Relaxed structures: Eu2CN2O2

In Eu2CN2O2, every C atom was replaced by Si or Ge. Each began in the structure of Eu2CN2O2, and the atoms and the lattice relaxed within its symmetry.

Eu2CN2O2 (P-3m1), spin-polarized, relaxed in PBEsol (VASP):
{"group": "P-3m1", "cell": {"a": 3.781, "c": 8.215}, "sites": [["C", "1a", 0, 0, 0], ["Eu", "2d", "1/3", "2/3", 0.3201], ["N", "2c", 0, 0, 0.1503], ["O", "2d", "1/3", "2/3", 0.6026]]}

Eu2SiN2O2 (P-3m1), held on the lattice of Eu2CN2O2, spin-polarized, relaxed in PBEsol (VASP):
{"group": "P-3m1", "cell": {"a": 3.781, "c": 8.215}, "sites": [["Eu", "2d", "1/3", "2/3", 0.3291], ["N", "2c", 0, 0, 0.1933], ["O", "2d", "1/3", "2/3", 0.5983], ["Si", "1a", 0, 0, 0]]}
